Relaxed structures: Pb2HgSe2Te

In Pb2HgSe2Te, every Hg atom was replaced by Mg, Zn or Sn. Each began in the structure of Pb2HgSe2Te, and the atoms and the lattice relaxed within its symmetry.

Pb2HgSe2Te (Immm), unstable to distortion according to a learned potential, relaxed in r2SCAN (our DFT code):
{"group": "Immm", "cell": {"a": 4.41, "b": 6.084, "c": 13.035}, "sites": [["Hg", "2a", 0, 0, 0], ["Pb", "4i", 0, 0, 0.3203], ["Se", "4j", 0, 0.5, 0.343], ["Te", "2d", 0, 0.5, 0]]}

Pb2HgSe2Te (Immm), unstable to distortion according to a learned potential, relaxed in PBE (VASP):
{"group": "Immm", "cell": {"a": 4.449, "b": 6.125, "c": 13.155}, "sites": [["Hg", "2a", 0, 0, 0], ["Pb", "4i", 0, 0, 0.3202], ["Se", "4j", 0, 0.5, 0.3417], ["Te", "2d", 0, 0.5, 0]]}

Pb2MgSe2Te (Immm), relaxed in r2SCAN (our DFT code):
{"group": "Immm", "cell": {"a": 4.269, "b": 6.109, "c": 12.989}, "sites": [["Mg", "2a", 0, 0, 0], ["Pb", "4i", 0, 0, 0.3212], ["Se", "4j", 0, 0.5, 0.3561], ["Te", "2d", 0, 0.5, 0]]}

Pb2MgSe2Te (Immm), relaxed in PBE (VASP):
{"group": "Immm", "cell": {"a": 4.296, "b": 6.145, "c": 13.045}, "sites": [["Mg", "2a", 0, 0, 0], ["Pb", "4i", 0, 0, 0.3209], ["Se", "4j", 0, 0.5, 0.3565], ["Te", "2d", 0, 0.5, 0]]}

Pb2ZnSe2Te (Immm), unstable to distortion according to a learned potential, relaxed in r2SCAN (our DFT code):
{"group": "Immm", "cell": {"a": 4.191, "b": 6.071, "c": 12.866}, "sites": [["Pb", "4i", 0, 0, 0.3199], ["Se", "4j", 0, 0.5, 0.3618], ["Te", "2d", 0, 0.5, 0], ["Zn", "2a", 0, 0, 0]]}

Pb2ZnSe2Te (Immm), unstable to distortion according to a learned potential, relaxed in PBE (VASP):
{"group": "Immm", "cell": {"a": 4.237, "b": 6.106, "c": 12.921}, "sites": [["Pb", "4i", 0, 0, 0.3195], ["Se", "4j", 0, 0.5, 0.3614], ["Te", "2d", 0, 0.5, 0], ["Zn", "2a", 0, 0, 0]]}

Pb2SnSe2Te (Immm), relaxed in r2SCAN (our DFT code):
{"group": "Immm", "cell": {"a": 4.412, "b": 6.25, "c": 13.24}, "sites": [["Pb", "4i", 0, 0, 0.3223], ["Se", "4j", 0, 0.5, 0.3413], ["Sn", "2a", 0, 0, 0], ["Te", "2d", 0, 0.5, 0]]}

Pb2SnSe2Te (Immm), relaxed in PBE (VASP):
{"group": "Immm", "cell": {"a": 4.438, "b": 6.291, "c": 13.326}, "sites": [["Pb", "4i", 0, 0, 0.3223], ["Se", "4j", 0, 0.5, 0.3412], ["Sn", "2a", 0, 0, 0], ["Te", "2d", 0, 0.5, 0]]}
